Relaxed structures: CaVO3

The amount of Cl in CaVO3 was varied, by putting it in place of one O atom (5-fold site) in cells of 40 and 20 atoms. In each cell the atoms and the lattice relaxed.

Cl substituting for O (5-fold site) in CaVO3 (Pnma), 4.17% Cl, spin-polarized, relaxed in r2SCAN:
40
Lattice="-5.39 -0.0011 -5.2826 5.591 -0.0333 -5.4855 0.0223 -7.5063 -0.0237" pbc="T T T"
V 0.256 -3.8 -10.702
O 0.302 -1.864 -10.461
O -1.044 -7.277 -9.272
O -0.928 -3.992 -9.251
Ca 0.379 -5.786 -8.152
Ca -0.266 -1.631 -8.189
V -2.603 -3.76 -7.963
O 2.807 -5.617 -7.751
O -2.617 -5.595 -7.723
Cl 1.206 -3.371 -7.12
O 1.274 -0.321 -6.939
O 4.018 -0.307 -6.663
O 4.082 -3.511 -6.624
O -1.472 -0.282 -6.553
O -1.484 -3.531 -6.374
O 0 -5.69 -5.762
Ca 3.091 -5.639 -5.39
Ca -2.865 -1.883 -5.402
Ca 2.69 -1.812 -5.41
V 0.1 -0.062 -5.39
Ca -2.417 -5.742 -5.34
V 0.009 -3.837 -5.218
O 0.131 -1.854 -4.932
O 1.637 -4.04 -4.351
O 1.666 -7.241 -4.261
O -3.725 -4.051 -4.29
O -3.82 -7.268 -4.112
O -1.106 -7.191 -3.83
O -0.999 -4.155 -3.751
O -2.462 -1.947 -3.102
O 2.811 -1.926 -3.082
V 2.762 -7.481 -2.763
Ca 0.332 -5.71 -2.679
V -2.443 -3.837 -2.738
V -2.665 -0.06 -2.681
Ca -0.114 -1.836 -2.594
O 1.186 -3.525 -1.601
O 1.218 -0.194 -1.557
O -0.065 -5.663 -0.33
V 0.01 -7.495 -0.048

Cl substituting for O (5-fold site) in CaVO3 (Pnma), 8.33% Cl, spin-polarized, relaxed in r2SCAN:
20
Lattice="-0.1548 0.0266 5.4761 5.5685 -0.0294 -0.1582 -0.0394 7.5509 0.036" pbc="T T T"
Ca 3 1.798 -0.064
Ca 2.628 5.742 -0.035
V 5.515 3.707 0.097
O 5.519 5.654 0.284
O 1.588 3.491 0.985
O 1.5 0.209 1.209
O 4.245 0.286 1.401
O 4.41 3.392 1.55
O 2.876 5.56 2.272
Ca 5.13 6.028 2.522
Ca 0.157 1.717 2.727
V 2.982 3.715 2.651
V 2.63 7.543 2.681
O 2.588 1.946 3.016
Cl 0.931 4.161 3.722
O 1.047 7.334 3.962
O 3.807 7.298 4.146
O 3.794 3.981 4.329
O 5.283 1.844 5.007
V 5.365 7.542 5.321

Cl substituting for O (5-fold site) in CaVO3 (Pnma), 8.33% Cl, spin-polarized, relaxed in PBEsol:
20
Lattice="-0.1274 0.0011 5.4289 5.4835 -0.0301 -0.1313 -0.0408 7.5198 0.0005" pbc="T T T"
Ca 2.929 1.801 -0.063
Ca 2.596 5.693 -0.031
V 5.426 3.681 0.109
O 5.44 5.592 0.234
O 1.618 3.49 1.042
O 1.428 0.175 1.211
O 4.171 0.268 1.359
O 4.348 3.422 1.553
O 2.826 5.597 2.277
Ca 5.084 5.999 2.451
V 2.912 3.679 2.622
Ca 0.141 1.702 2.684
V 2.583 7.485 2.656
O 2.603 1.855 2.969
Cl 0.9 4.121 3.671
O 1.096 7.294 3.915
O 3.833 7.268 4.09
O 3.682 3.914 4.298
O 5.278 1.856 4.993
V 5.31 7.475 5.252
